Computed properties of KPtF6 (R-3m)

The starting structure is a calculated one, made by putting other elements into a structure from the Materials Project or the Crystallography Open Database and relaxing it with the learned potential PET-OMat.

How was it computed?
We optimised the atoms and lattice with plane-wave r2SCAN in our DFT code, keeping the symmetry. We then ran the hybrid HSE06 (our DFT code) on the result. For comparison we relaxed it with PBEsol (our DFT code) and r2SCAN+D3(BJ)+SOC (our DFT code).

Computing times, on virtual CPUs of a shared AMD EPYC server
Method | k-points | One run
r2SCAN (our DFT code) | 8×8×8 | 49 s on 1 CPU
r2SCAN (VASP) | 8×8×8 | not given
PBEsol (our DFT code) | 8×8×8 | 33 s on 1 CPU
r2SCAN+D3(BJ)+SOC (our DFT code) | 8×8×8 | 98 s on 1 CPU
HSE06 (our DFT code) | 8×8×8 | 84 s on 8 CPUs
One run is the wall time to compute the 8-atom cell from scratch, at fixed geometry with those k-points, plus any analysis of its bands, orbitals and charges, which differs between methods.

HSE06 tends to make a metal's bands too wide and its moments too large, so a GGA is often nearer to measurement. The density of states is a broadened average over interpolated bands, and can be 20% or more from the value at the Fermi level itself. A review of the runs doubts the density of states from r2SCAN+D3(BJ)+SOC (our DFT code), as the average over energy may be far from the value at the Fermi level itself, and can even change the other way.

Where are the atoms?
The crystal is trigonal, R-3m (No. 166, hexagonal axes), with a = 7.505 Å, c = 7.282 Å. Its sites are F 18h (0.2159, 0.4317, 0.012); K 3a (0, 0, 0); Pt 3b (0, 0, 1/2).

What does the calculation predict?
Property | Method and value
Formation energy (eV/atom) | r2SCAN gives −1.916, PBEsol gives −1.762, r2SCAN+D3(BJ)+SOC gives −1.963
Volume per atom (Å³) | r2SCAN gives 14.80, PBEsol gives 15.27, r2SCAN+D3(BJ)+SOC gives 14.64
Bulk modulus (GPa) | PBEsol gives 18
Density of states at E_F (states/eV per atom) | r2SCAN gives 1.32, HSE06 gives 0.75, PBEsol gives 1.38, r2SCAN+D3(BJ)+SOC gives 0.70
Shear modulus (GPa) | PBEsol gives 7
Debye temperature from elasticity (K) | PBEsol gives 168
Highest phonon at Γ (cm⁻¹) | PBEsol gives 620

It has no band gap in r2SCAN, and the states at the Fermi level are mainly F p and Pt d. It has none in HSE06 either.

What has been measured?
A sample of this composition has been made, with a cell that fits R-3 (Motaln et al., 2026).

What is known of its stability?
At 0 K, PBEsol finds it unstable, with imaginary vibration at the zone centre (down to 28i cm⁻¹).